Relaxed structures: In6As5N

Biaxial strain was applied to In6As5N in the (0001) plane. Positive strain is tensile. Indices refer to the conventional cell of the ordered crystal (P31m). The atoms and the rest of the lattice relaxed, so that the only stress is the imposed one.

In6As5N (P31m), relaxed in PBEsol (VASP):
{"group": "P31m", "cell": {"a": 7.205, "c": 6.822}, "sites": [["As", "2b", "1/3", "2/3", 0.1219], ["As", "3c", 0, 0.3157, 0.6243], ["In", "1a", 0, 0, 0.4369], ["In", "2b", "1/3", "2/3", 0.5077], ["In", "3c", 0, 0.2889, 0.0112], ["N", "1a", 0, 0, 0.1174]]}

In6As5N (P31m), -2.4% biaxial strain in the (0001) plane, relaxed in r2SCAN (VASP):
{"group": "P31m", "cell": {"a": 7.054, "c": 6.943}, "sites": [["As", "2b", "1/3", "2/3", 0.1266], ["As", "3c", 0, 0.3138, 0.6275], ["In", "1a", 0, 0, 0.4322], ["In", "2b", "1/3", "2/3", 0.5057], ["In", "3c", 0, 0.2908, 0.0075], ["N", "1a", 0, 0, 0.1184]]}

In6As5N (P31m), -2.4% biaxial strain in the (0001) plane, relaxed in PBEsol (VASP):
{"group": "P31m", "cell": {"a": 7.031, "c": 6.923}, "sites": [["As", "2b", "1/3", "2/3", 0.1269], ["As", "3c", 0, 0.3126, 0.6277], ["In", "1a", 0, 0, 0.4302], ["In", "2b", "1/3", "2/3", 0.5063], ["In", "3c", 0, 0.2905, 0.0075], ["N", "1a", 0, 0, 0.1178]]}

In6As5N (P31m), -2.4% biaxial strain in the (0001) plane, relaxed in LDA (CP2K):
{"group": "P31m", "cell": {"a": 6.983, "c": 6.881}, "sites": [["As", "2b", "1/3", "2/3", 0.127], ["As", "3c", 0, 0.3128, 0.6277], ["In", "1a", 0, 0, 0.4311], ["In", "2b", "1/3", "2/3", 0.506], ["In", "3c", 0, 0.2909, 0.0073], ["N", "1a", 0, 0, 0.118]]}

In6As5N (P31m), -1.2% biaxial strain in the (0001) plane, relaxed in r2SCAN (VASP):
{"group": "P31m", "cell": {"a": 7.141, "c": 6.895}, "sites": [["As", "2b", "1/3", "2/3", 0.1243], ["As", "3c", 0, 0.3152, 0.6258], ["In", "1a", 0, 0, 0.4353], ["In", "2b", "1/3", "2/3", 0.5064], ["In", "3c", 0, 0.29, 0.0092], ["N", "1a", 0, 0, 0.1182]]}

In6As5N (P31m), -1.2% biaxial strain in the (0001) plane, relaxed in PBEsol (VASP):
{"group": "P31m", "cell": {"a": 7.118, "c": 6.872}, "sites": [["As", "2b", "1/3", "2/3", 0.1243], ["As", "3c", 0, 0.3143, 0.626], ["In", "1a", 0, 0, 0.4337], ["In", "2b", "1/3", "2/3", 0.507], ["In", "3c", 0, 0.2897, 0.0094], ["N", "1a", 0, 0, 0.1176]]}

In6As5N (P31m), -1.2% biaxial strain in the (0001) plane, relaxed in LDA (CP2K):
{"group": "P31m", "cell": {"a": 7.068, "c": 6.83}, "sites": [["As", "2b", "1/3", "2/3", 0.1244], ["As", "3c", 0, 0.3144, 0.626], ["In", "1a", 0, 0, 0.4345], ["In", "2b", "1/3", "2/3", 0.5068], ["In", "3c", 0, 0.2901, 0.0091], ["N", "1a", 0, 0, 0.1178]]}

In6As5N (P31m), +1.2% biaxial strain in the (0001) plane, relaxed in r2SCAN (VASP):
{"group": "P31m", "cell": {"a": 7.314, "c": 6.804}, "sites": [["As", "2b", "1/3", "2/3", 0.1202], ["As", "3c", 0, 0.3174, 0.6226], ["In", "1a", 0, 0, 0.4409], ["In", "2b", "1/3", "2/3", 0.5081], ["In", "3c", 0, 0.2887, 0.0123], ["N", "1a", 0, 0, 0.1177]]}

In6As5N (P31m), +1.2% biaxial strain in the (0001) plane, relaxed in PBEsol (VASP):
{"group": "P31m", "cell": {"a": 7.291, "c": 6.774}, "sites": [["As", "2b", "1/3", "2/3", 0.1196], ["As", "3c", 0, 0.317, 0.6227], ["In", "1a", 0, 0, 0.44], ["In", "2b", "1/3", "2/3", 0.5085], ["In", "3c", 0, 0.2882, 0.0128], ["N", "1a", 0, 0, 0.1172]]}

In6As5N (P31m), +1.2% biaxial strain in the (0001) plane, relaxed in LDA (CP2K):
{"group": "P31m", "cell": {"a": 7.24, "c": 6.732}, "sites": [["As", "2b", "1/3", "2/3", 0.1197], ["As", "3c", 0, 0.3171, 0.6227], ["In", "1a", 0, 0, 0.4407], ["In", "2b", "1/3", "2/3", 0.5084], ["In", "3c", 0, 0.2886, 0.0126], ["N", "1a", 0, 0, 0.1173]]}

In6As5N (P31m), +2.4% biaxial strain in the (0001) plane, relaxed in r2SCAN (VASP):
{"group": "P31m", "cell": {"a": 7.401, "c": 6.761}, "sites": [["As", "2b", "1/3", "2/3", 0.1183], ["As", "3c", 0, 0.3183, 0.6211], ["In", "1a", 0, 0, 0.4434], ["In", "2b", "1/3", "2/3", 0.509], ["In", "3c", 0, 0.288, 0.0138], ["N", "1a", 0, 0, 0.1174]]}

In6As5N (P31m), +2.4% biaxial strain in the (0001) plane, relaxed in PBEsol (VASP):
{"group": "P31m", "cell": {"a": 7.377, "c": 6.728}, "sites": [["As", "2b", "1/3", "2/3", 0.1175], ["As", "3c", 0, 0.3181, 0.6211], ["In", "1a", 0, 0, 0.4428], ["In", "2b", "1/3", "2/3", 0.5093], ["In", "3c", 0, 0.2874, 0.0145], ["N", "1a", 0, 0, 0.117]]}

In6As5N (P31m), +2.4% biaxial strain in the (0001) plane, relaxed in LDA (CP2K):
{"group": "P31m", "cell": {"a": 7.326, "c": 6.684}, "sites": [["As", "2b", "1/3", "2/3", 0.1176], ["As", "3c", 0, 0.3181, 0.6211], ["In", "1a", 0, 0, 0.4434], ["In", "2b", "1/3", "2/3", 0.5092], ["In", "3c", 0, 0.2879, 0.0142], ["N", "1a", 0, 0, 0.1171]]}

In6As5N (P31m), +2.4% biaxial strain in the (0001) plane, other dimensions held, relaxed in r2SCAN (VASP):
{"group": "P31m", "cell": {"a": 7.401, "c": 6.852}, "sites": [["As", "2b", "1/3", "2/3", 0.1203], ["As", "3c", 0, 0.3178, 0.6219], ["In", "1a", 0, 0, 0.4417], ["In", "2b", "1/3", "2/3", 0.5083], ["In", "3c", 0, 0.2881, 0.0125], ["N", "1a", 0, 0, 0.118]]}

In6As5N (P31m), +2.4% biaxial strain in the (0001) plane, other dimensions held, relaxed in PBEsol (VASP):
{"group": "P31m", "cell": {"a": 7.377, "c": 6.823}, "sites": [["As", "2b", "1/3", "2/3", 0.1197], ["As", "3c", 0, 0.3174, 0.622], ["In", "1a", 0, 0, 0.4409], ["In", "2b", "1/3", "2/3", 0.5085], ["In", "3c", 0, 0.2876, 0.013], ["N", "1a", 0, 0, 0.1176]]}

In6As5N (P31m), +2.4% biaxial strain in the (0001) plane, other dimensions held, relaxed in LDA (CP2K):
{"group": "P31m", "cell": {"a": 7.326, "c": 6.78}, "sites": [["As", "2b", "1/3", "2/3", 0.1198], ["As", "3c", 0, 0.3175, 0.622], ["In", "1a", 0, 0, 0.4415], ["In", "2b", "1/3", "2/3", 0.5085], ["In", "3c", 0, 0.288, 0.0128], ["N", "1a", 0, 0, 0.1177]]}
